Relaxed structures: Ge3C

Films of Ge3C with (11-20) faces were cut to different thicknesses. Each has the bulk's composition, and bare surfaces. The in-plane lattice was held at the bulk's, and all atoms relaxed.

The (11-20) surface of Ge3C (R3m), 3.6 Å film, relaxed in PBEsol (GPAW):
8
Lattice="6.4413 0.0011 0 -2.0213 5.9122 0 0 0 14.804" pbc="T T F"
Ge 5.247 3.104 5.892
C 3.012 0.108 7.016
Ge 3.404 1.977 7.21
Ge -0.707 5.159 7.236
Ge 0.304 2.203 7.568
Ge 2.394 4.933 7.594
C 2.001 3.064 7.788
Ge 6.257 0.148 8.912

The (11-20) surface of Ge3C (R3m), 5.4 Å film, relaxed in PBEsol (GPAW):
12
Lattice="6.4413 0.0011 0 -2.0213 5.9122 0 0 0 16.608" pbc="T T F"
Ge 5.514 2.679 5.907
Ge -0.686 5.105 6.577
C 2.983 0.106 6.883
Ge 3.314 2.055 6.99
Ge 6.313 0.212 8.304
Ge 0.14 2.686 8.304
C 2.113 3.104 8.304
Ge 2.05 5.156 8.304
Ge 3.314 2.055 9.618
C 2.983 0.106 9.725
Ge -0.686 5.105 10.031
Ge 5.514 2.679 10.701

The (11-20) surface of Ge3C (R3m), 7.2 Å film, relaxed in PBEsol (GPAW):
16
Lattice="6.4413 0.0011 0 -2.0213 5.9122 0 0 0 18.412" pbc="T T F"
Ge -0.926 2.711 5.782
Ge -0.637 5.035 6.684
C 3.017 0.105 6.968
Ge 3.312 2.032 7.007
Ge 0.187 2.52 8.082
Ge 6.349 0.117 8.318
C 2.125 3.04 8.282
Ge 2.044 5.137 8.369
Ge 3.054 2.181 10.043
C 3.136 0.084 10.13
Ge 5.339 3.073 10.094
Ge -0.824 5.476 10.33
C 2.006 3.061 11.444
Ge 2.301 4.988 11.405
Ge 0.374 2.079 11.728
Ge -1.937 5.667 12.63
